Relaxed structures: GeSi5

In GeSi5, one Si atom in 60 (site 3 of 5) was replaced by B or P. All runs used one cell of 72 atoms, in which the atoms and the lattice relaxed.

GeSi5 (Cc), relaxed in HSE06:
{"group": "Cc", "cell": {"a": 6.701, "b": 11.625, "c": 6.703, "beta": 109.41}, "sites": [["Ge", "4a", 0.2915, 0.084, 0.6249], ["Si", "4a", 0.1636, 0.086, 0.246], ["Si", "4a", 0.165, 0.2528, 0.7517], ["Si", "4a", 0.1716, 0.4169, 0.2522], ["Si", "4a", 0.2916, 0.2509, 0.125], ["Si", "4a", 0.2916, 0.4169, 0.6252]]}

B substituting for Si (site 3 of 5) in GeSi5 (Cc), 1 in 60, relaxed in r2SCAN:
72
Lattice="0.0002 -11.5664 -0.0002 7.7914 5.7831 6.298 -4.4549 0.0003 12.5991" pbc="T T T"
Si 1.67 -2.864 1.524
Si 1.723 -6.792 1.597
Si 1.681 0.974 1.562
Si 0.56 -8.685 2.359
Ge 0.574 -4.823 2.356
Si 0.572 -0.956 2.354
Si 0.568 -8.705 4.715
Si 3.884 -6.743 4.702
Si 0.567 -4.79 4.744
Si 3.903 -2.921 4.7
Si 0.529 -0.964 4.708
Si 3.92 0.99 4.736
Si -0.564 -10.608 5.515
Si 2.785 -8.665 5.507
Ge -0.564 -6.752 5.516
Ge 6.153 -6.801 5.461
Si 2.783 -4.825 5.509
Si -0.566 -2.883 5.516
Si 6.114 -2.881 5.514
Ge 2.782 -0.967 5.51
Si 6.151 1.008 5.458
Si 6.115 0.976 7.823
Si -0.578 -6.755 7.902
Si 2.755 -4.824 7.861
Si -0.553 -2.864 7.873
Si 6.128 -2.86 7.874
Si 2.793 -0.989 7.896
Si -0.621 0.939 7.866
Si 2.783 2.92 7.861
Si 6.151 4.779 7.86
Si -1.668 -8.684 8.682
Si 1.648 -6.739 8.664
Ge -1.746 -4.791 8.654
Ge 5.009 -4.833 8.666
Si 1.665 -2.901 8.667
Si -1.746 -0.989 8.654
Si 5.009 -0.938 8.665
Ge 1.643 0.964 8.666
Si 5.009 2.882 8.658
Si -1.628 -8.704 11.046
Si 1.647 -6.753 11.017
Si -1.658 -4.782 11.039
Si 1.687 -2.92 11.022
Si -1.698 -0.97 11.005
Si 4.969 -0.932 11.032
Si 5.009 2.863 11.015
Si 5.007 -4.818 11.067
Si 1.684 1.002 11.052
Si -2.784 -10.606 11.81
Ge -2.784 -6.751 11.811
Si 0.555 -4.826 11.814
Si -2.84 -2.883 11.757
Si 3.904 -2.881 11.817
Ge 0.554 -0.965 11.817
Si 0.585 -8.664 11.883
Ge 3.878 -6.777 11.882
Si 3.878 0.989 11.879
Si 0.536 -4.827 14.168
Si 3.909 -2.859 14.176
Si 0.572 -0.986 14.205
Si 3.738 1.174 14.25
Si 0.827 2.921 14.254
Si 3.778 4.577 14.285
Si -0.57 -2.901 14.94
Ge -0.502 1.019 14.949
Si -0.497 -6.792 14.951
Ge 2.798 -4.864 14.951
Si 2.793 -0.909 14.951
B 2.78 2.883 14.961
Si 2.797 2.862 17.038
Si 2.789 -4.793 17.339
Si 2.75 -0.958 17.303

B substituting for Si (site 3 of 5) in GeSi5 (Cc), 1 in 60, relaxed in PBEsol:
72
Lattice="0.0002 -11.5477 -0.0002 7.7767 5.7738 6.2872 -4.4454 0.0003 12.5762" pbc="T T T"
Si 1.665 -2.857 1.517
Si 1.724 -6.783 1.595
Si 1.679 0.973 1.558
Si 0.558 -8.672 2.354
Ge 0.576 -4.816 2.353
Si 0.573 -0.953 2.351
Si 0.569 -8.693 4.705
Si 3.876 -6.732 4.692
Si 0.567 -4.781 4.738
Si 3.895 -2.918 4.689
Si 0.526 -0.963 4.699
Si 3.914 0.99 4.729
Ge 6.144 -6.795 5.449
Si 6.143 1.011 5.445
Si -0.561 -10.591 5.504
Si 2.782 -8.65 5.496
Ge -0.561 -6.742 5.506
Si 2.779 -4.818 5.499
Si -0.566 -2.877 5.508
Si 6.1 -2.876 5.505
Ge 2.777 -0.966 5.5
Si 2.749 -4.816 7.846
Si 6.106 0.975 7.806
Si 2.777 2.917 7.846
Si 6.142 4.769 7.845
Si -0.579 -6.744 7.89
Si -0.552 -2.857 7.861
Si 6.115 -2.854 7.862
Si 2.788 -0.988 7.884
Si -0.624 0.936 7.851
Si 1.644 -6.728 8.649
Ge -1.748 -4.783 8.636
Si -1.747 -0.988 8.637
Si 5 -0.932 8.65
Si 4.999 2.876 8.644
Si -1.663 -8.671 8.669
Ge 5 -4.828 8.651
Si 1.662 -2.897 8.653
Ge 1.637 0.962 8.65
Si -1.622 -8.691 11.028
Si 1.644 -6.744 10.996
Si -1.653 -4.771 11.019
Si 4.998 -4.811 11.049
Si 1.686 -2.917 11.003
Si -1.694 -0.969 10.983
Si 4.959 -0.927 11.013
Si 1.682 1.003 11.034
Si 5 2.857 10.996
Si -2.84 -2.878 11.733
Si -2.779 -10.59 11.788
Ge -2.78 -6.74 11.788
Si 0.556 -4.819 11.794
Si 3.9 -2.875 11.796
Ge 0.554 -0.963 11.797
Si 0.584 -8.648 11.868
Ge 3.871 -6.766 11.868
Si 3.871 0.988 11.864
Si 0.535 -4.82 14.143
Si 3.904 -2.853 14.151
Si 0.572 -0.985 14.182
Si 3.724 1.18 14.229
Si 0.838 2.918 14.232
Si 3.766 4.561 14.266
Si -0.491 -6.785 14.922
Ge 2.797 -4.858 14.923
Si -0.57 -2.898 14.91
Si 2.793 -0.904 14.922
Ge -0.497 1.023 14.921
B 2.776 2.878 14.933
Si 2.794 2.856 16.996
Si 2.783 -4.784 17.309
Si 2.743 -0.956 17.27

B substituting for Si (site 3 of 5) in GeSi5 (Cc), 1 in 60, relaxed in HSE06:
72
Lattice="0.0005 -11.5653 0.0004 7.7863 5.7821 6.2859 -4.4647 -0.0002 12.5911" pbc="T T T"
Si 1.668 -2.861 1.522
Si 1.722 -6.794 1.598
Si 1.677 0.974 1.56
Si 0.572 -0.956 2.35
Si 0.559 -8.685 2.356
Ge 0.575 -4.822 2.352
Si 0.565 -8.707 4.711
Si 3.877 -6.743 4.696
Si 0.563 -4.788 4.743
Si 3.899 -2.923 4.694
Si 0.522 -0.964 4.704
Si 3.915 0.992 4.732
Ge 6.151 -6.802 5.449
Si 6.148 1.009 5.445
Si -0.566 -10.607 5.509
Si 2.782 -8.664 5.498
Ge -0.566 -6.752 5.51
Si 2.78 -4.825 5.5
Si -0.569 -2.882 5.511
Si 6.111 -2.881 5.502
Ge 2.779 -0.968 5.501
Si 6.106 0.975 7.811
Si -0.585 -6.756 7.9
Si 2.746 -4.824 7.853
Si -0.56 -2.861 7.868
Si 6.121 -2.858 7.863
Si 2.786 -0.991 7.891
Si -0.631 0.938 7.86
Si 2.776 2.922 7.852
Si 6.144 4.776 7.851
Ge -1.752 -4.79 8.645
Si -1.752 -0.99 8.645
Si 5.003 2.88 8.645
Si -1.674 -8.685 8.675
Si 1.643 -6.739 8.654
Ge 5.004 -4.833 8.652
Si 1.659 -2.902 8.657
Si 5.004 -0.937 8.651
Ge 1.638 0.964 8.655
Si -1.638 -8.706 11.038
Si 1.635 -6.754 11.008
Si -1.668 -4.779 11.034
Si 1.678 -2.923 11.012
Si -1.71 -0.971 10.997
Si 4.957 -0.932 11.019
Si 1.674 1.004 11.045
Si 5 2.86 11.003
Si 4.997 -4.816 11.056
Si -2.849 -2.883 11.747
Si -2.792 -10.605 11.8
Ge -2.792 -6.751 11.8
Si 0.548 -4.826 11.802
Si 3.896 -2.88 11.802
Ge 0.546 -0.966 11.804
Si 0.576 -8.662 11.872
Ge 3.872 -6.777 11.868
Si 3.871 0.988 11.864
Si 0.522 -4.828 14.156
Si 3.897 -2.857 14.161
Si 0.56 -0.989 14.195
Si 3.723 1.175 14.236
Si 0.817 2.922 14.243
Si 3.765 4.572 14.273
Si -0.506 -6.793 14.937
Ge 2.789 -4.865 14.933
Si -0.581 -2.903 14.925
Si 2.784 -0.908 14.933
Ge -0.511 1.02 14.934
B 2.77 2.881 14.941
Si 2.783 2.859 17.019
Si 2.773 -4.792 17.324
Si 2.733 -0.958 17.285

P substituting for Si (site 3 of 5) in GeSi5 (Cc), 1 in 60, relaxed in r2SCAN (doubtful: the k-mesh, or the interpolation on it, may be too coarse):
72
Lattice="0.001 -11.6468 0.0003 7.8097 5.8225 6.3308 -4.4207 0 12.6098" pbc="T T T"
Si 1.701 -6.836 1.608
Si 1.679 -2.881 1.563
Si 1.658 0.978 1.57
Si 0.566 -8.747 2.371
Ge 0.576 -4.852 2.365
Si 0.574 -0.965 2.363
Si 0.579 -8.768 4.728
Si 3.875 -6.791 4.736
Si 3.92 -2.944 4.731
Si 0.542 -0.968 4.719
Si 0.581 -4.825 4.757
Si 3.913 0.998 4.774
Si -0.543 -10.683 5.518
Si 2.795 -8.725 5.531
Ge -0.542 -6.799 5.519
Ge 6.138 -6.793 5.519
Si 2.797 -4.853 5.528
Si -0.538 -2.902 5.515
Si 6.131 -2.902 5.547
Ge 2.797 -0.982 5.529
Si 6.137 0.96 5.515
Si -0.541 -6.82 7.908
Si 2.775 -4.856 7.882
Si -0.516 -2.88 7.872
Si 6.155 -2.88 7.907
Si 2.814 -1 7.919
Si -0.584 0.962 7.87
Si 6.128 0.975 7.88
Si 2.807 2.942 7.887
Si 6.165 4.816 7.919
Si -1.643 -8.746 8.682
Si 1.683 -6.786 8.675
Ge 5.032 -4.856 8.689
Ge -1.648 -4.831 8.682
Si 1.697 -2.922 8.682
Si -1.652 -0.986 8.68
Si 5.032 -0.957 8.687
Ge 1.681 0.971 8.676
Si 5.032 2.9 8.68
Si -1.621 -8.767 11.045
Si 1.667 -6.787 11.029
Si 1.715 -2.944 11.039
Si -1.664 -0.964 11.03
Si 5.058 2.879 11.04
Si -1.626 -4.828 11.069
Si 5.048 -4.831 11.09
Si 5.01 -0.96 11.053
Si 1.706 0.996 11.066
Si -2.746 -10.678 11.828
Si 0.609 -8.725 11.831
Ge -2.747 -6.803 11.829
Ge 3.918 -6.818 11.84
Si 0.593 -4.854 11.833
Si -2.74 -2.901 11.808
Si 3.931 -2.901 11.84
Ge 0.593 -0.981 11.835
Si 3.918 0.984 11.84
Si 0.564 -4.85 14.185
Si 3.958 -2.876 14.197
Si 0.603 -1.008 14.224
Si 3.9 0.968 14.203
Si 0.619 2.941 14.194
Si 3.934 4.824 14.238
Si -0.495 -6.785 14.996
Ge 2.812 -4.84 15.006
Si -0.524 -2.923 14.981
Si 2.812 -0.97 15.005
Ge -0.499 0.97 14.997
P 2.826 2.901 14.992
Si 2.845 2.882 17.342
Si 2.845 -4.814 17.395
Si 2.804 -0.978 17.356

P substituting for Si (site 3 of 5) in GeSi5 (Cc), 1 in 60, relaxed in PBEsol (doubtful: the k-mesh, or the interpolation on it, may be too coarse):
72
Lattice="0.0009 -11.6312 0.0002 7.7953 5.8149 6.3222 -4.408 0.0002 12.5868" pbc="T T T"
Si 1.7 -6.83 1.608
Si 1.675 -2.876 1.559
Si 1.656 0.977 1.567
Si 0.565 -8.736 2.367
Ge 0.577 -4.846 2.361
Si 0.575 -0.962 2.359
Si 0.58 -8.758 4.719
Si 3.866 -6.782 4.729
Si 3.913 -2.942 4.722
Si 0.541 -0.967 4.71
Si 0.581 -4.817 4.75
Si 3.906 0.998 4.77
Si -0.539 -10.67 5.508
Si 2.789 -8.712 5.523
Ge -0.539 -6.791 5.508
Ge 6.126 -6.784 5.51
Si 2.793 -4.846 5.519
Si -0.535 -2.897 5.505
Si 6.118 -2.896 5.541
Ge 2.792 -0.982 5.521
Si 6.127 0.958 5.506
Si -0.54 -6.812 7.895
Si 2.77 -4.85 7.868
Si -0.51 -2.874 7.857
Si 6.143 -2.874 7.897
Si 2.81 -1 7.908
Si -0.585 0.96 7.855
Si 6.118 0.975 7.865
Si 2.802 2.94 7.874
Si 6.156 4.807 7.907
Si -1.636 -8.735 8.669
Si 1.681 -6.776 8.659
Ge 5.024 -4.851 8.676
Ge -1.642 -4.822 8.667
Si 1.697 -2.92 8.668
Si -1.646 -0.985 8.665
Si 5.025 -0.953 8.674
Ge 1.677 0.97 8.661
Si 5.023 2.895 8.666
Si -1.612 -8.757 11.027
Si 1.665 -6.777 11.008
Si 1.716 -2.942 11.02
Si -1.658 -0.962 11.01
Si 5.001 -0.957 11.035
Si 1.705 0.995 11.048
Si 5.052 2.874 11.021
Si -1.618 -4.821 11.052
Si 5.041 -4.824 11.075
Si -2.736 -10.663 11.807
Si 0.613 -8.712 11.812
Ge -2.738 -6.795 11.809
Ge 3.913 -6.811 11.821
Si 0.596 -4.848 11.813
Si -2.732 -2.896 11.786
Si 3.927 -2.896 11.82
Ge 0.596 -0.98 11.815
Si 3.913 0.984 11.821
Si 0.566 -4.843 14.16
Si 3.957 -2.869 14.172
Si 0.606 -1.008 14.201
Si 3.893 0.969 14.18
Si 0.625 2.939 14.171
Si 3.928 4.814 14.216
Si -0.488 -6.776 14.971
Ge 2.81 -4.831 14.981
Si -0.521 -2.92 14.954
Si 2.81 -0.968 14.98
Ge -0.493 0.969 14.973
P 2.825 2.896 14.967
Si 2.802 -0.977 17.327
Si 2.844 2.877 17.309
Si 2.844 -4.804 17.368

P substituting for Si (site 3 of 5) in GeSi5 (Cc), 1 in 60, relaxed in HSE06 (doubtful: the k-mesh, or the interpolation on it, may be too coarse):
72
Lattice="0.0011 -11.6406 0.0003 7.8082 5.8194 6.3312 -4.4184 0.0001 12.6087" pbc="T T T"
Si 1.703 -6.835 1.61
Si 1.679 -2.877 1.562
Si 1.658 0.977 1.569
Si 0.567 -8.743 2.371
Ge 0.577 -4.849 2.365
Si 0.574 -0.963 2.363
Si 0.58 -8.766 4.727
Si 3.873 -6.787 4.735
Si 3.921 -2.945 4.729
Si 0.54 -0.967 4.718
Si 0.581 -4.82 4.758
Si 3.914 1 4.775
Si -0.542 -10.678 5.518
Si 2.794 -8.72 5.531
Ge -0.541 -6.796 5.519
Ge 6.137 -6.789 5.519
Si 2.797 -4.85 5.528
Si -0.538 -2.899 5.515
Si 6.13 -2.899 5.547
Ge 2.797 -0.982 5.529
Si 6.136 0.959 5.514
Si -0.541 -6.819 7.909
Si 2.773 -4.853 7.88
Si -0.516 -2.876 7.872
Si 6.155 -2.877 7.907
Si 2.814 -1.001 7.92
Si -0.586 0.961 7.869
Si 6.127 0.974 7.878
Si 2.808 2.943 7.886
Si 6.165 4.812 7.92
Si -1.642 -8.743 8.682
Si 1.683 -6.782 8.674
Ge 5.032 -4.853 8.69
Ge -1.647 -4.828 8.681
Si 1.697 -2.922 8.681
Si -1.652 -0.985 8.679
Si 5.032 -0.956 8.688
Ge 1.681 0.971 8.675
Si 5.031 2.897 8.681
Si -1.618 -8.765 11.043
Si 1.666 -6.783 11.027
Si 1.716 -2.945 11.037
Si -1.665 -0.963 11.028
Si 5.058 2.875 11.04
Si -1.624 -4.823 11.07
Si 5.048 -4.827 11.093
Si 5.008 -0.959 11.053
Si 1.707 0.997 11.067
Si -2.743 -10.672 11.827
Si 0.61 -8.719 11.831
Ge -2.745 -6.801 11.829
Ge 3.918 -6.815 11.841
Si 0.593 -4.851 11.832
Si -2.739 -2.898 11.807
Si 3.93 -2.899 11.841
Ge 0.594 -0.981 11.834
Si 3.917 0.983 11.841
Si 0.565 -4.847 14.183
Si 3.96 -2.872 14.196
Si 0.606 -1.01 14.224
Si 3.896 0.968 14.204
Si 0.624 2.942 14.193
Si 3.931 4.819 14.242
Si -0.492 -6.782 14.995
Ge 2.813 -4.835 15.006
Si -0.523 -2.923 14.98
Si 2.812 -0.97 15.004
Ge -0.496 0.97 14.996
P 2.827 2.898 14.992
Si 2.847 2.879 17.338
Si 2.847 -4.809 17.395
Si 2.804 -0.977 17.353
